Relaxed structures: In3Al3P2Sb4

One point defect at a time was put into In3Al3P2Sb4: P vacancy (next to 4 Al); In vacancy (next to 3 P and 1 Sb); In vacancy (next to 4 Sb). The perfect cell has 36 atoms. Its lattice was held, and the atoms relaxed.

A neutral P vacancy (next to 4 Al) in In3Al3P2Sb4 (P3m1), 36-atom cell, spin-polarized, relaxed in PBE (VASP):
35
Lattice="0 7.5888 0 -6.5721 3.7944 0 0 0 21.5642" pbc="T T T"
In -6.552 3.806 0.045
In -2.164 3.796 0.047
In -4.367 7.611 0.047
Sb -6.515 3.827 2.936
Sb -2.097 3.8 2.943
Sb -4.33 7.667 2.943
Al -2.156 6.344 3.806
Al -4.312 2.621 3.921
Al -6.458 6.338 3.921
Sb -2.095 6.379 6.497
Sb -4.224 2.789 6.649
Sb -6.268 6.33 6.649
Al -2.033 1.343 7.338
Al -6.425 8.951 7.338
Al -3.987 5.287 8.149
P -0.056 4.987 9.716
P -2.281 8.841 9.716
Al -2.234 3.785 10.013
Al -4.411 7.556 10.013
Al -0.786 7.135 10.549
Sb -2.336 3.788 12.805
Sb -4.459 7.466 12.805
Sb -0.096 7.533 13.078
In -0.137 2.576 14.056
In -4.409 9.976 14.056
In -2.344 6.235 14.172
Sb -0.025 2.521 16.945
Sb -4.401 10.101 16.945
Sb -2.225 6.304 17.019
In -4.422 5.036 18.195
In -0.001 5.038 18.183
In -2.209 8.863 18.183
P -2.173 1.271 20.765
P -4.368 5.067 20.781
P -6.558 8.865 20.765

A neutral In vacancy (next to 3 P and 1 Sb) in In3Al3P2Sb4 (P3m1), 36-atom cell, spin-polarized, relaxed in PBE (VASP):
{"group": "P31m", "cell": {"a": 7.589, "c": 21.564}, "sites": [["Al", "1a", 0, 0, 0.5204], ["Al", "2b", "1/3", "2/3", 0.5199], ["Al", "3c", 0, 0.3218, 0.8301], ["Al", "3c", 0, 0.6659, 0.6599], ["In", "2b", "1/3", "2/3", 0.0043], ["In", "3c", 0, 0.3329, 0.3373], ["In", "3c", 0, 0.6649, 0.1453], ["P", "3c", 0, 0.6657, 0.5481], ["P", "3c", 0, 0.6737, 0.0292], ["Sb", "1a", 0, 0, 0.3943], ["Sb", "1a", 0, 0, 0.8846], ["Sb", "2b", "1/3", "2/3", 0.3936], ["Sb", "2b", "1/3", "2/3", 0.8687], ["Sb", "3c", 0, 0.3303, 0.2057], ["Sb", "3c", 0, 0.3314, 0.7036]]}

A neutral In vacancy (next to 4 Sb) in In3Al3P2Sb4 (P3m1), 36-atom cell, spin-polarized, relaxed in PBE (VASP):
{"group": "P31m", "cell": {"a": 7.589, "c": 21.564}, "sites": [["Al", "1a", 0, 0, 0.8234], ["Al", "2b", "1/3", "2/3", 0.8245], ["Al", "3c", 0, 0.3356, 0.6546], ["Al", "3c", 0, 0.672, 0.5127], ["In", "2b", "1/3", "2/3", 0.3472], ["In", "3c", 0, 0.313, 0.1586], ["In", "3c", 0, 0.6673, 0.0011], ["P", "3c", 0, 0.3327, 0.0386], ["P", "3c", 0, 0.337, 0.5436], ["Sb", "1a", 0, 0, 0.2307], ["Sb", "1a", 0, 0, 0.6974], ["Sb", "2b", "1/3", "2/3", 0.2121], ["Sb", "2b", "1/3", "2/3", 0.6993], ["Sb", "3c", 0, 0.667, 0.867], ["Sb", "3c", 0, 0.7335, 0.3877]]}
